Relaxed structures: AlN

Biaxial strain was applied to AlN in the (111) plane. Positive strain is tensile. The atoms and the rest of the lattice relaxed, so that the only stress is the imposed one.

AlN (Fm-3m), -2% biaxial strain in the (111) plane, relaxed in PBEsol (VASP):
{"group": "R-3m", "cell": {"a": 2.803, "c": 7.029}, "sites": [["Al", "3b", 0, 0, 0.5], ["N", "3a", 0, 0, 0]]}

AlN (Fm-3m), -2% biaxial strain in the (111) plane, relaxed in r2SCAN (VASP):
{"group": "R-3m", "cell": {"a": 2.796, "c": 7.008}, "sites": [["Al", "3b", 0, 0, 0.5], ["N", "3a", 0, 0, 0]]}

AlN (Fm-3m), -2% biaxial strain in the (111) plane, relaxed in PBE (CP2K):
{"group": "R-3m", "cell": {"a": 2.819, "c": 7.062}, "sites": [["Al", "3b", 0, 0, 0.5], ["N", "3a", 0, 0, 0]]}

AlN (Fm-3m), -1% biaxial strain in the (111) plane, relaxed in PBEsol (VASP):
{"group": "R-3m", "cell": {"a": 2.832, "c": 7.018}, "sites": [["Al", "3b", 0, 0, 0.5], ["N", "3a", 0, 0, 0]]}

AlN (Fm-3m), -1% biaxial strain in the (111) plane, relaxed in PBE (CP2K):
{"group": "R-3m", "cell": {"a": 2.848, "c": 7.054}, "sites": [["Al", "3b", 0, 0, 0.5], ["N", "3a", 0, 0, 0]]}

AlN (Fm-3m), +1% biaxial strain in the (111) plane, relaxed in PBEsol (VASP):
{"group": "R-3m", "cell": {"a": 2.889, "c": 6.995}, "sites": [["Al", "3b", 0, 0, 0.5], ["N", "3a", 0, 0, 0]]}

AlN (Fm-3m), +1% biaxial strain in the (111) plane, relaxed in r2SCAN (VASP):
{"group": "R-3m", "cell": {"a": 2.881, "c": 6.979}, "sites": [["Al", "3b", 0, 0, 0.5], ["N", "3a", 0, 0, 0]]}

AlN (Fm-3m), +1% biaxial strain in the (111) plane, relaxed in PBE (CP2K):
{"group": "R-3m", "cell": {"a": 2.905, "c": 7.039}, "sites": [["Al", "3b", 0, 0, 0.5], ["N", "3a", 0, 0, 0]]}

AlN (Fm-3m), +2% biaxial strain in the (111) plane, relaxed in PBEsol (VASP):
{"group": "R-3m", "cell": {"a": 2.917, "c": 6.984}, "sites": [["Al", "3b", 0, 0, 0.5], ["N", "3a", 0, 0, 0]]}

AlN (Fm-3m), +2% biaxial strain in the (111) plane, relaxed in r2SCAN (VASP):
{"group": "R-3m", "cell": {"a": 2.91, "c": 6.969}, "sites": [["Al", "3b", 0, 0, 0.5], ["N", "3a", 0, 0, 0]]}

AlN (Fm-3m), +2% biaxial strain in the (111) plane, relaxed in PBE (CP2K):
{"group": "R-3m", "cell": {"a": 2.934, "c": 7.031}, "sites": [["Al", "3b", 0, 0, 0.5], ["N", "3a", 0, 0, 0]]}

AlN (Fm-3m), +2% biaxial strain in the (111) plane, other dimensions held, relaxed in PBEsol (VASP):
{"group": "R-3m", "cell": {"a": 2.917, "c": 7.006}, "sites": [["Al", "3b", 0, 0, 0.5], ["N", "3a", 0, 0, 0]]}

AlN (Fm-3m), +2% biaxial strain in the (111) plane, other dimensions held, relaxed in r2SCAN (VASP):
{"group": "R-3m", "cell": {"a": 2.91, "c": 6.988}, "sites": [["Al", "3b", 0, 0, 0.5], ["N", "3a", 0, 0, 0]]}

AlN (Fm-3m), +2% biaxial strain in the (111) plane, other dimensions held, relaxed in PBE (CP2K):
{"group": "R-3m", "cell": {"a": 2.934, "c": 7.046}, "sites": [["Al", "3b", 0, 0, 0.5], ["N", "3a", 0, 0, 0]]}
